Computed properties of InSb3S2Te4 (Pm)

The starting structure is that of Sb2Te3 (R-3m), with 1/3 of the Te replaced by S and 1/4 of the Sb replaced by In in one ordered arrangement.

Method
VASP relaxed the cell in HSE06+D3, with PBE PAW potentials (S, In_d, Sb_GW, Te_GW), a 450 eV cutoff, Gaussian smearing of 0.02 eV, 25% exact exchange screened at 0.2 1/Å, and energies, forces and stresses corrected to twice the k-points along each axis by r2SCAN's change. A copy was also relaxed with r2SCAN+D3(BJ) (VASP).

Computing times, on virtual CPUs of a shared AMD EPYC server
Method | k-points | One run
HSE06+D3 (VASP) | 2×4×2 | 15 min on 16 CPUs
r2SCAN+D3(BJ) (VASP) | 4×6×3 | 4 min on 2 CPUs
r2SCAN+rVV10 (VASP) | 4×6×3 | 8.9 min on 2 CPUs
TASK (VASP) | 4×6×3 | 28 min on 1 CPU
r2SCAN50 (VASP) | 2×3×2 | 4.1 min on 8 CPUs
G0W0@HSE06 (VASP) | 2×3×1 | 75 min on 16 CPUs
One run is the wall time to compute the 10-atom cell from scratch, at fixed geometry with those k-points, plus any analysis of its bands, orbitals and charges, which differs between methods. Semilocal runs correct the energies, forces and stresses of HSE06+D3 (VASP) for a coarse k-mesh, and a single run's time leaves them out.

Spin-orbit coupling is left out of the properties listed below, though the crystal holds Sb and Te. The formation energy's elemental references include the S8 molecule. HSE06+D3 (VASP): In tests on layered crystals, this functional mostly had a layer's own lattice within 1%, but put the layers 2 to 3% too far apart. The HSE06+D3 k-mesh is coarse, which can put its gap about 0.05 eV off.

Structure
data_InSb3S2Te4
_symmetry_space_group_name_H-M 'Pm'
_symmetry_Int_Tables_number 6
_cell_length_a 7.196
_cell_length_b 4.119
_cell_length_c 10.437
_cell_angle_alpha 90
_cell_angle_beta 102.44
_cell_angle_gamma 90
loop_
_atom_site_label
_atom_site_fract_x
_atom_site_fract_y
_atom_site_fract_z
S1 0.2117 0 0.6695
S2 0.2808 0.5 0.3171
In1 0.5556 0 0.7896
Sb1 0.379 0 0.1848
Sb2 0.109 0.5 0.8056
Sb3 0.9164 0.5 0.2108
Te1 0.8068 0 0.3743
Te2 0.0082 0 0.9992
Te3 0.7119 0.5 0.6532
Te4 0.5206 0.5 0.9959

Stability
At 0 K, the machine-learned potential SevenNet-0+D3(BJ) finds no imaginary vibration in a supercell of 80 atoms.

Properties
Property | Method and value
Band gap (eV) | HSE06+D3 gives 0.67, r2SCAN+D3(BJ) gives 0.43
Formation energy (eV/atom) | r2SCAN+D3(BJ) gives −0.228
Volume per atom (Å³) | HSE06+D3 gives 30.21, r2SCAN+D3(BJ) gives 29.87

In HSE06+D3 the gap is indirect. r2SCAN50 typically makes a semiconductor's gap 2.2 eV too wide. The hybrid r2SCAN50 in the program VASP disagrees on the band gap, giving 2.20 eV. Rev-vdW-DF2 in the program VASP disagrees on the band gap, giving 0.08 eV.